SrPd3PtAg (R3m)

This crystal was modelled from SrPd4Ag (F-43m) by replacing 25% of the Pd by Pt in an ordered pattern.

Method
The DFT code relaxed the cell in r2SCAN, with the DFT code's soft PAW datasets, plane waves to 500 eV, Gaussian smearing of 0.1 eV. A copy was also relaxed with the hybrid HSE06, PBEsol and the machine-learned potential PET-OMAD-S.

Computing times, on virtual CPUs of a shared AMD EPYC server
Method | k-points | One run
r2SCAN | 9×9×9 | 1.7 min on 1 CPU
PBEsol | 9×9×9 | 63 s on 1 CPU
r2SCAN+SOC | 9×9×9 | 1.7 min on 2 CPUs
HSE06 | 7×7×7 | 66 s on 6 CPUs
PET-OMAD-S | n/a | under 1 s on 1 CPU
One run is the wall time to compute the 6-atom cell from scratch, at fixed geometry with those k-points, plus any analysis of its bands, orbitals and charges, which differs between methods.

HSE06 tends to make a metal's bands too wide and its moments too large, so a GGA is often nearer to measurement. The density of states is a broadened average over interpolated bands, and can be 20% or more from the value at the Fermi level itself.

Properties
Property | Method and value
Formation energy (eV/atom) | r2SCAN gives −0.401, HSE06 gives −0.449, PBEsol gives −0.336, PET-OMAD-S gives −0.326
Volume per atom (Å³) | r2SCAN gives 18.44, HSE06 gives 18.58, PBEsol gives 17.91, PET-OMAD-S gives 17.86
Bulk modulus (GPa) | PBEsol gives 130, PET-OMAD-S gives 125
Density of states within 0.4 eV of E_F (states/eV per atom) | r2SCAN gives 0.57, HSE06 gives 0.43, PBEsol gives 0.60
Shear modulus (GPa) | PBEsol gives 47, PET-OMAD-S gives 47
Debye temperature from elasticity (K) | PBEsol gives 264, PET-OMAD-S gives 265

It has no band gap in r2SCAN. It has none in HSE06 either.

Stability
At 0 K, r2SCAN finds no imaginary vibration at the zone centre.

Structure
The crystal is trigonal (R3m). Its primitive cell in extended XYZ format, in Å:
6
Lattice="0 3.8166 3.8166 3.8037 0.0129 3.8037 3.8166 3.8166 0" pbc="T T T"
Sr 3.802 0.015 3.802
Pt 4.758 2.875 4.758
Pd 4.761 4.772 2.861
Pd 2.861 2.872 2.861
Pd 2.861 4.772 4.761
Ag 5.717 5.733 5.717